Relaxed structures: ZrW2MoN4

A uniaxial stress strained ZrW2MoN4 along [100]. Positive strain is tensile. Indices refer to the conventional cell of the ordered crystal (P2/m). The atoms and the rest of the lattice relaxed, so that the only stress is the imposed one.

ZrW2MoN4 (P2/m), unstable to distortion according to a learned potential, relaxed in PBEsol (VASP):
{"group": "P2/m", "cell": {"a": 4.988, "b": 2.885, "c": 5.765, "beta": 90.12}, "sites": [["Mo", "1h", 0.5, 0.5, 0.5], ["N", "2m", 0.324, 0, 0.2589], ["N", "2n", 0.1571, 0.5, 0.7451], ["W", "1a", 0, 0, 0], ["W", "1c", 0, 0, 0.5], ["Zr", "1e", 0.5, 0.5, 0]]}

ZrW2MoN4 (P2/m), -0.8% uniaxial strain along [100], relaxed in PBEsol (VASP):
{"group": "P2/m", "cell": {"a": 4.948, "b": 2.894, "c": 5.773, "beta": 90.12}, "sites": [["Mo", "1h", 0.5, 0.5, 0.5], ["N", "2m", 0.3257, 0, 0.259], ["N", "2n", 0.1558, 0.5, 0.7449], ["W", "1a", 0, 0, 0], ["W", "1c", 0, 0, 0.5], ["Zr", "1e", 0.5, 0.5, 0]]}

ZrW2MoN4 (P2/m), +0.8% uniaxial strain along [100], relaxed in PBEsol (VASP):
{"group": "P2/m", "cell": {"a": 5.028, "b": 2.876, "c": 5.758, "beta": 90.13}, "sites": [["Mo", "1h", 0.5, 0.5, 0.5], ["N", "2m", 0.3222, 0, 0.2589], ["N", "2n", 0.1583, 0.5, 0.7452], ["W", "1a", 0, 0, 0], ["W", "1c", 0, 0, 0.5], ["Zr", "1e", 0.5, 0.5, 0]]}

ZrW2MoN4 (P2/m), +1.6% uniaxial strain along [100], relaxed in PBEsol (VASP):
{"group": "P2/m", "cell": {"a": 5.067, "b": 2.867, "c": 5.751, "beta": 90.14}, "sites": [["Mo", "1h", 0.5, 0.5, 0.5], ["N", "2m", 0.3205, 0, 0.2589], ["N", "2n", 0.1594, 0.5, 0.7454], ["W", "1a", 0, 0, 0], ["W", "1c", 0, 0, 0.5], ["Zr", "1e", 0.5, 0.5, 0]]}

ZrW2MoN4 (P2/m), +1.6% uniaxial strain along [100], other dimensions held, relaxed in PBEsol (VASP):
{"group": "P2/m", "cell": {"a": 5.067, "b": 2.885, "c": 5.765, "beta": 90.12}, "sites": [["Mo", "1h", 0.5, 0.5, 0.5], ["N", "2m", 0.3213, 0, 0.259], ["N", "2n", 0.1585, 0.5, 0.7452], ["W", "1a", 0, 0, 0], ["W", "1c", 0, 0, 0.5], ["Zr", "1e", 0.5, 0.5, 0]]}
